Relaxed structures: AgBO2

Films of AgBO2 were cut with (001) or (100) faces. Each has the bulk's composition, and bare surfaces. Indices refer to the conventional cell of the ordered crystal (C2/c). The in-plane lattice was held at the bulk's, and all atoms relaxed.

The (001) surface of AgBO2 (C2/c), 11.4 Å film, relaxed in HSE06 (VASP):
24
Lattice="5.2764 -0.0899 0 -1.5579 5.0419 0 0 0 23.8922" pbc="T T F"
O 2.416 1.194 6.607
Ag -0.384 4.598 7.061
B 2.479 2.161 7.456
O 3.578 2.98 7.924
O 1.533 2.638 8.422
Ag -0.098 1.381 9.079
B 2.694 3.227 9.113
O 2.616 4.532 9.744
O 3.112 2.534 10.358
B 3.017 3.851 10.999
Ag 2.051 0.76 11.076
O -1.091 4.446 11.741
O 2.106 4.022 12.151
Ag 0.521 2.666 12.816
B 3.274 4.528 12.894
O 4.737 0.803 13.534
O 3.675 3.846 14.149
B 5.155 0.11 14.779
Ag 2.671 2.045 14.814
O 1.04 0.788 15.47
O 4.272 0.357 15.968
B 0.094 1.265 16.436
Ag 1.399 3.87 16.831
O 0.157 2.232 17.286

The (001) surface of AgBO2 (C2/c), 11.4 Å film, relaxed in PBEsol (VASP):
24
Lattice="5.1429 -0.0002 0 -1.4346 4.9388 0 0 0 23.8922" pbc="T T F"
O 2.343 1.162 6.613
Ag -0.351 4.545 7.153
B 2.4 2.16 7.44
O 3.497 3.006 7.897
O 1.447 2.657 8.411
Ag -0.062 1.331 9.111
B 2.62 3.243 9.097
O 2.556 4.548 9.75
O 3.05 2.528 10.339
Ag 1.934 0.825 11.048
B 2.983 3.845 10.996
O -0.964 4.334 11.719
O 2.095 4.021 12.173
Ag 0.632 2.592 12.844
B 3.291 4.51 12.896
O 4.658 0.888 13.553
O 3.718 3.807 14.142
B 5.089 0.174 14.795
Ag 2.628 2.086 14.781
O 1.119 0.76 15.481
O 4.211 0.411 15.996
B 0.166 1.257 16.452
Ag 1.482 3.811 16.739
O 0.223 2.255 17.279

The (001) surface of AgBO2 (C2/c), 11.4 Å film, relaxed in r2SCAN (VASP):
24
Lattice="5.1712 0.0209 0 -1.4222 4.9718 0 0 0 23.8922" pbc="T T F"
O 2.521 1.13 6.671
Ag -0.174 4.51 7.198
B 2.546 2.138 7.474
O 3.618 3.005 7.934
O 1.568 2.631 8.417
Ag 0.002 1.307 9.107
B 2.719 3.249 9.112
O 2.623 4.558 9.741
O 3.144 2.556 10.367
B 3.041 3.876 11
Ag 2.009 0.824 11.084
O -0.959 4.381 11.733
O 2.131 4.045 12.159
Ag 0.585 2.63 12.808
B 3.302 4.571 12.892
O 4.621 0.919 13.525
O 3.72 3.889 14.152
B 5.046 0.227 14.78
Ag 2.591 2.147 14.785
O 1.026 0.823 15.475
O 4.147 0.471 15.959
B 0.048 1.316 16.419
Ag 1.346 3.916 16.694
O 0.073 2.325 17.222

The (100) surface of AgBO2 (C2/c), 8.7 Å film, relaxed in HSE06 (VASP):
24
Lattice="4.0435 0 0 0 8.5465 0 0 0 20.2989" pbc="T T F"
O 2.896 0.777 6.508
O 0.874 7.769 6.508
B 3.912 0.017 7.235
B 1.89 8.529 7.235
Ag 2.587 2.738 7.421
Ag 0.565 5.809 7.421
O 0.886 0.776 8.011
O 2.908 7.77 8.011
O 2.16 3.53 9.383
O 0.139 5.016 9.383
Ag 1.145 1.065 10.149
B 1.145 4.281 10.149
B 3.167 4.266 10.149
Ag 3.167 7.482 10.149
O 0.131 3.53 10.916
O 2.152 5.016 10.916
O 1.405 0.776 12.288
O 3.427 7.77 12.288
Ag 3.747 2.738 12.878
Ag 1.726 5.809 12.878
B 2.423 0.017 13.064
B 0.401 8.529 13.064
O 3.439 0.777 13.791
O 1.417 7.769 13.791

The (100) surface of AgBO2 (C2/c), 8.7 Å film, relaxed in PBEsol (VASP):
24
Lattice="4.0614 0 0 0 8.2254 0 0 0 20.2989" pbc="T T F"
O 2.906 0.784 6.517
O 0.875 7.441 6.517
B 3.928 0.02 7.253
B 1.897 8.205 7.253
Ag 2.565 2.758 7.376
Ag 0.534 5.467 7.376
O 0.892 0.783 8.027
O 2.923 7.442 8.027
O 2.168 3.366 9.381
O 0.137 4.86 9.381
Ag 1.151 0.976 10.149
B 1.151 4.125 10.149
B 3.181 4.1 10.149
Ag 3.181 7.25 10.149
O 0.133 3.366 10.918
O 2.164 4.86 10.918
O 1.409 0.783 12.272
O 3.44 7.442 12.272
Ag 3.798 2.758 12.923
Ag 1.767 5.467 12.923
B 2.435 0.02 13.046
B 0.404 8.205 13.046
O 3.457 0.784 13.782
O 1.426 7.441 13.782

The (100) surface of AgBO2 (C2/c), 8.7 Å film, relaxed in r2SCAN (VASP):
24
Lattice="4.0473 0 0 0 8.2452 0 0 0 20.2989" pbc="T T F"
O 2.909 0.78 6.484
O 0.885 7.465 6.484
B 3.926 0.018 7.216
B 1.902 8.227 7.216
Ag 2.592 2.777 7.349
Ag 0.568 5.468 7.349
O 0.897 0.785 7.993
O 2.92 7.46 7.993
O 2.16 3.375 9.382
O 0.136 4.871 9.382
Ag 1.147 1.001 10.149
B 1.147 4.137 10.149
B 3.17 4.109 10.149
Ag 3.17 7.244 10.149
O 0.133 3.375 10.917
O 2.157 4.871 10.917
O 1.396 0.785 12.306
O 3.42 7.46 12.306
Ag 3.748 2.777 12.95
Ag 1.725 5.468 12.95
B 2.415 0.018 13.083
B 0.391 8.227 13.083
O 3.432 0.78 13.815
O 1.408 7.465 13.815
